MgBe3O4 (Cm)

The starting structure is that of BeO (P6_3mc), with 1/4 of the Be replaced by Mg in one ordered arrangement.

Method
The geometry is from PBE (VASP, 520 eV cutoff) under symmetry constraints. Single-point runs followed with the hybrid HSE06@PBE (GPAW). Values from the machine-learned potential MACE-MPA-0 follow a separate relaxation.

Structure
The crystal is monoclinic (Cm). Its primitive cell in POSCAR format:
MgBe3O4
1.0
0 2.8548 0
-2.3065 0 4.4446
5.2163 -1.4274 0.0035
Be O Mg
3 4 1
Direct
0.0023 0.3402 0.0046
0.4905 0.8123 0.981
0.7543 0.4148 0.5085
0.8274 0.1932 0.6549
0.0454 0.7153 0.0908
0.3115 0.6185 0.6229
0.5619 0.2262 0.1238
0.2517 0.9246 0.5035

Mg has 4 O at 1.87 to 1.91 Å; Be has 4 O at 1.61 to 1.85 Å.

Stability
At 0 K, PBE finds no imaginary vibration at the zone centre.

Properties
Property | Method and value
Band gap (eV) | PBE gives 5.49, HSE06@PBE gives 7.28
Formation energy (eV/atom) | PBE gives −2.602, MACE-MPA-0 gives −2.719
Volume per atom (Å³) | PBE gives 8.28, MACE-MPA-0 gives 8.36
Mean static permittivity | PBE gives 9.2
Bulk modulus (GPa) | PBE gives 170, MACE-MPA-0 gives 172
Harmonic-mean electron mass (m_e) | PBE gives 0.477
Mean electronic permittivity | PBE gives 3.09
Shear modulus (GPa) | PBE gives 84, MACE-MPA-0 gives 83
Highest TO phonon at Γ (cm⁻¹) | PBE gives 856, MACE-MPA-0 gives 829

In PBE the gap is direct; the valence edge is mainly O p; the conduction edge is mainly O s and Be s.

Computing times, on virtual CPUs of a shared server
Method | k-points | One run
PBE (VASP) | 9×6×9 | not given
HSE06@PBE (GPAW) | 5×3×5 | 5.7 min on 2 CPUs
MACE-MPA-0 | n/a | under 1 s on 1 CPU
One run is the wall time to compute the 8-atom cell from scratch, at fixed geometry with those k-points, plus any analysis of its bands, orbitals and charges, which differs between methods.